Relaxed structures: TaCo3

The outermost plane of Co on both faces of a (0001) film of TaCo3 was replaced by Al or Ag. The film has 20 atoms in its cell. They relaxed, at the in-plane lattice that an earlier step gave it.

A (0001) film of TaCo3, about 10 Å thick, spin-polarized, relaxed in PBEsol (VASP):
20
Lattice="5.0892 0 0 -2.5446 4.4073 0 0 0 21.2592" pbc="T T F"
Co 0 1.492 6.51
Co -1.252 3.661 6.51
Co 1.252 3.661 6.51
Ta 2.545 1.469 6.632
Ta 0 0 8.544
Co -1.219 2.234 8.55
Co 1.219 2.234 8.55
Co 0 4.346 8.55
Co 0 1.469 10.63
Ta 2.545 1.469 10.63
Co -1.272 3.673 10.63
Co 1.272 3.673 10.63
Co 1.219 0.704 12.71
Co 3.87 0.704 12.71
Ta 0 2.938 12.715
Co 2.545 2.999 12.71
Ta 2.545 1.469 14.627
Co 0 1.446 14.75
Co -1.292 3.684 14.75
Co 1.292 3.684 14.75

A (0001) film of TaCo3, about 10 Å thick, with Al for the outermost Co, spin-polarized, relaxed in PBEsol (VASP):
20
Lattice="5.0892 0 0 -2.5446 4.4073 0 0 0 21.239" pbc="T T F"
Al 0 1.481 6.043
Al -1.262 3.667 6.043
Al 1.262 3.667 6.043
Ta 2.545 1.469 6.762
Ta 0 0 8.542
Co -1.19 2.251 8.576
Co 1.19 2.251 8.576
Co 0 4.312 8.576
Co 0 1.469 10.619
Ta 2.545 1.469 10.619
Co -1.272 3.673 10.619
Co 1.272 3.673 10.619
Co 1.19 0.687 12.663
Co 3.899 0.687 12.663
Ta 0 2.938 12.697
Co 2.545 3.033 12.663
Ta 2.545 1.469 14.477
Al 0 1.457 15.196
Al -1.283 3.679 15.196
Al 1.283 3.679 15.196

A (0001) film of TaCo3, about 10 Å thick, with Ag for the outermost Co, spin-polarized, relaxed in PBEsol (VASP):
20
Lattice="5.0892 0 0 -2.5446 4.4073 0 0 0 21.239" pbc="T T F"
Ag 0 1.472 5.672
Ag -1.27 3.671 5.672
Ag 1.27 3.671 5.672
Ta 2.545 1.469 6.844
Ta 0 0 8.477
Co -1.199 2.246 8.579
Co 1.199 2.246 8.579
Co 0 4.323 8.579
Co 0 1.469 10.619
Ta 2.545 1.469 10.619
Co -1.272 3.673 10.619
Co 1.272 3.673 10.619
Co 1.199 0.692 12.66
Co 3.89 0.692 12.66
Co 2.545 3.023 12.66
Ta 0 2.938 12.762
Ta 2.545 1.469 14.395
Ag 0 1.466 15.567
Ag -1.275 3.674 15.567
Ag 1.275 3.674 15.567
